Relaxed structures: Mo6PbSe4S4

Biaxial strain was applied to Mo6PbSe4S4 in the (001) plane. Positive strain is tensile. Indices refer to the conventional cell of the ordered crystal (P-1). The atoms and the rest of the lattice relaxed, so that the only stress is the imposed one.

Mo6PbSe4S4 (P-1), -0.5% biaxial strain in the (001) plane, relaxed in PBE (VASP):
{"group": "P-1", "cell": {"a": 6.657, "b": 6.756, "c": 6.828, "alpha": 88.86, "beta": 89.75, "gamma": 89.04}, "sites": [["Mo", "2i", 0.225, 0.5853, 0.4421], ["Mo", "2i", 0.4173, 0.4434, 0.7604], ["Mo", "2i", 0.4416, 0.239, 0.4229], ["Pb", "1a", 0, 0, 0], ["S", "2i", 0.132, 0.2733, 0.6187], ["S", "2i", 0.2386, 0.7579, 0.7415], ["Se", "2i", 0.2476, 0.3878, 0.1226], ["Se", "2i", 0.3774, 0.8847, 0.2511]]}

Mo6PbSe4S4 (P-1), +0.5% biaxial strain in the (001) plane, relaxed in PBE (VASP):
{"group": "P-1", "cell": {"a": 6.724, "b": 6.771, "c": 6.824, "alpha": 89.09, "beta": 89.04, "gamma": 89.8}, "sites": [["Mo", "2i", 0.2265, 0.4414, 0.585], ["Mo", "2i", 0.419, 0.7585, 0.4452], ["Mo", "2i", 0.441, 0.422, 0.239], ["Pb", "1a", 0, 0, 0], ["S", "2i", 0.1327, 0.6165, 0.2771], ["S", "2i", 0.243, 0.7416, 0.7599], ["Se", "2i", 0.2478, 0.1213, 0.3859], ["Se", "2i", 0.3761, 0.2521, 0.8826]]}

Mo6PbSe4S4 (P-1), +1% biaxial strain in the (001) plane, relaxed in PBE (VASP):
{"group": "P-1", "cell": {"a": 6.75, "b": 6.758, "c": 6.858, "alpha": 89.04, "beta": 89.33, "gamma": 89.91}, "sites": [["Mo", "2i", 0.2419, 0.5802, 0.5539], ["Mo", "2i", 0.4215, 0.4407, 0.2394], ["Mo", "2i", 0.4411, 0.2277, 0.5848], ["Pb", "1a", 0, 0, 0], ["S", "2i", 0.2579, 0.7546, 0.2396], ["S", "2i", 0.3849, 0.8668, 0.7209], ["Se", "2i", 0.1204, 0.2481, 0.3849], ["Se", "2i", 0.2529, 0.3756, 0.8813]]}

Mo6PbSe4S4 (P-1), +1% biaxial strain in the (001) plane, other dimensions held, relaxed in PBE (VASP):
{"group": "P-1", "cell": {"a": 6.758, "b": 6.799, "c": 6.858, "alpha": 88.93, "beta": 89.04, "gamma": 89.74}, "sites": [["Mo", "2i", 0.2281, 0.4413, 0.5849], ["Mo", "2i", 0.4191, 0.757, 0.4447], ["Mo", "2i", 0.4412, 0.4224, 0.2402], ["Pb", "1a", 0, 0, 0], ["S", "2i", 0.133, 0.6159, 0.2784], ["S", "2i", 0.2439, 0.7405, 0.7587], ["Se", "2i", 0.2498, 0.1222, 0.3867], ["Se", "2i", 0.3763, 0.2536, 0.8827]]}
